Relaxed structures: SiO2

The amount of N in SiO2 was varied, by putting it in place of one O atom in cells of 27 and 9 atoms. In each cell the atoms and the lattice relaxed.

N substituting for O in SiO2 (P3121), 5.56% N, spin-polarized, relaxed in PBEsol (Quantum ESPRESSO):
27
Lattice="-5.0124 -0.0355 -5.4578 2.5012 4.2758 -5.425 2.4621 -4.2791 -5.4456" pbc="T T T"
Si -1.228 1.945 -12.707
N 0.337 1.674 -12.091
O 0.232 -1.781 -11.58
Si -1.219 -2.04 -10.909
O -1.732 -0.639 -10.269
O 3.226 -0.636 -10.253
O -1.12 -3.147 -9.728
O 1.354 1.144 -9.695
Si -2.66 -0.03 -9.084
Si 2.295 -0.024 -9.072
O -3.591 -1.19 -8.435
O 1.352 -1.174 -8.431
O -1.074 3.099 -8.44
O 0.741 -3.664 -7.857
O -1.71 0.59 -7.922
O 3.228 0.604 -7.906
Si -1.19 1.983 -7.269
Si 1.291 -2.274 -7.234
O 2.762 -2.523 -6.597
O 0.254 1.716 -6.582
O 0.314 -1.723 -6.055
O 2.739 2.49 -6.11
Si -1.164 -1.987 -5.429
Si 1.283 2.244 -5.443
O -1.645 -0.588 -4.758
O 1.384 1.143 -4.252
Si -2.634 0.002 -3.609
